Relaxed structures: La2FeAlO6

Hydrostatic pressure was applied to La2FeAlO6. The atoms and the lattice relaxed at each pressure.

La2FeAlO6 (P4/mmm), at 1.5 GPa, spin-polarized, relaxed in PBE (VASP):
{"group": "P4/mmm", "cell": {"a": 3.812, "c": 7.692}, "sites": [["Al", "1b", 0, 0, 0.5], ["Fe", "1a", 0, 0, 0], ["La", "2h", 0.5, 0.5, 0.2497], ["O", "2e", 0, 0.5, 0.5], ["O", "2f", 0, 0.5, 0], ["O", "2g", 0, 0, 0.2546]]}

La2FeAlO6 (P4/mmm), at 4.5 GPa, spin-polarized, relaxed in PBE (VASP):
{"group": "P4/mmm", "cell": {"a": 3.794, "c": 7.651}, "sites": [["Al", "1b", 0, 0, 0.5], ["Fe", "1a", 0, 0, 0], ["La", "2h", 0.5, 0.5, 0.2497], ["O", "2e", 0, 0.5, 0.5], ["O", "2f", 0, 0.5, 0], ["O", "2g", 0, 0, 0.2546]]}
